Relaxed structures from a DFT study of Bi on Zr's site in ZrO2 (P42/nmc)

They can include metastable forms and reference structures, such as a clean host or a free molecule. Learned potentials proposed many of the starting structures, and made any amorphous part.

A periodic cell (BiO40Zr19, charge -1), relaxed in DD-RSH-CAM:
60
Lattice="3.6008 7.2017 -5.2272 3.6008 7.2017 5.2272 7.2017 -3.6008 -5.2272" pbc="T T T"
O 9.879 2.572 -8.148
O 8.146 4.551 -7.552
Zr 6.321 4.517 -6.511
Zr 9.89 4.501 -6.5
O 6.357 2.693 -5.543
O 9.854 2.703 -5.541
O 6.354 6.324 -5.515
O 9.849 6.314 -5.546
O 13.556 9.86 -5.519
O 8.101 8.124 -4.982
O 8.118 0.896 -4.925
O 4.64 4.506 -4.912
O 8.086 4.502 -4.925
O 11.577 8.124 -4.922
Zr 8.088 -0.928 -3.946
Zr 4.476 2.71 -3.899
Zr 8.105 2.699 -3.918
Zr 4.479 6.302 -3.933
Zr 8.115 6.325 -3.944
Zr 11.707 6.319 -3.908
Zr 8.127 9.896 -3.93
Zr 11.706 9.9 -3.923
O 6.295 -0.757 -2.936
O 2.68 2.697 -2.864
O 6.299 2.683 -2.919
O 9.909 2.718 -2.921
O 6.3 6.217 -2.93
O 9.909 6.161 -2.935
O 6.304 9.984 -2.929
O 9.932 10.03 -2.921
O 4.326 8.108 -2.467
O 8.279 8.098 -2.469
O 4.48 0.95 -2.329
O 8.112 0.954 -2.301
O 4.489 4.446 -2.3
O 8.097 4.446 -2.302
O 11.664 8.051 -2.324
O 8.12 11.756 -2.301
Zr 2.701 0.897 -1.311
Zr 6.29 0.915 -1.335
Zr 2.687 4.484 -1.286
Zr 6.301 4.486 -1.344
Zr 9.92 4.482 -1.338
Bi 6.304 8.097 -1.309
Zr 9.919 8.094 -1.276
Zr 6.31 11.719 -1.343
O 2.655 2.675 -0.288
O 6.257 2.74 -0.291
O 9.96 6.283 -0.318
O 6.306 10.076 -0.151
O 6.301 6.123 -0.149
O 0.903 0.875 0.248
O 4.366 4.492 0.315
O 8.234 4.473 0.304
O 4.421 8.102 0.312
O 8.185 8.099 0.312
Zr 4.529 6.287 1.331
Zr 8.099 6.278 1.313
O 6.328 6.302 2.362
O 4.528 8.055 2.898

A periodic cell (BiO40Zr19, net moment 1 μB), relaxed in DD-RSH-CAM:
60
Lattice="3.6008 7.2017 -5.2272 3.6008 7.2017 5.2272 7.2017 -3.6008 -5.2272" pbc="T T T"
O 9.895 2.662 -8.137
O 8.114 4.518 -7.548
Zr 6.303 4.504 -6.533
Zr 9.871 4.493 -6.498
O 6.333 2.706 -5.523
O 9.874 2.689 -5.523
O 6.326 6.302 -5.529
O 9.874 6.307 -5.521
O 13.52 9.889 -5.52
O 8.089 0.899 -4.937
O 4.539 4.493 -4.939
O 8.115 4.496 -4.937
O 8.098 8.112 -4.942
O 11.667 8.105 -4.93
Zr 8.096 -0.908 -3.942
Zr 4.497 2.704 -3.899
Zr 8.102 2.697 -3.919
Zr 4.488 6.284 -3.938
Zr 8.109 6.303 -3.943
Zr 11.688 6.31 -3.901
Zr 8.115 9.913 -3.938
Zr 11.702 9.899 -3.921
O 6.308 -0.859 -2.904
O 2.689 2.696 -2.898
O 6.303 2.71 -2.903
O 9.902 2.69 -2.903
O 6.3 6.223 -2.942
O 9.897 6.261 -2.902
O 9.91 9.939 -2.91
O 6.303 9.977 -2.94
O 4.434 8.101 -2.384
O 8.17 8.1 -2.383
O 4.498 0.92 -2.311
O 8.097 0.931 -2.317
O 4.493 4.472 -2.321
O 8.109 4.47 -2.317
O 11.693 8.085 -2.321
O 8.111 11.729 -2.321
Zr 2.702 0.898 -1.307
Zr 6.298 0.896 -1.31
Zr 2.701 4.493 -1.306
Zr 6.305 4.466 -1.34
Zr 9.907 4.498 -1.31
Bi 6.302 8.098 -1.31
Zr 9.934 8.103 -1.271
Zr 6.299 11.73 -1.34
O 2.681 2.695 -0.302
O 6.289 2.707 -0.292
O 9.934 6.289 -0.293
O 6.304 6.233 -0.23
O 6.303 9.965 -0.229
O 0.906 0.885 0.284
O 4.466 4.504 0.288
O 8.139 4.491 0.298
O 4.422 8.1 0.327
O 8.184 8.098 0.328
Zr 4.506 6.292 1.328
Zr 8.115 6.286 1.325
O 6.312 6.304 2.329
O 4.506 8.082 2.915
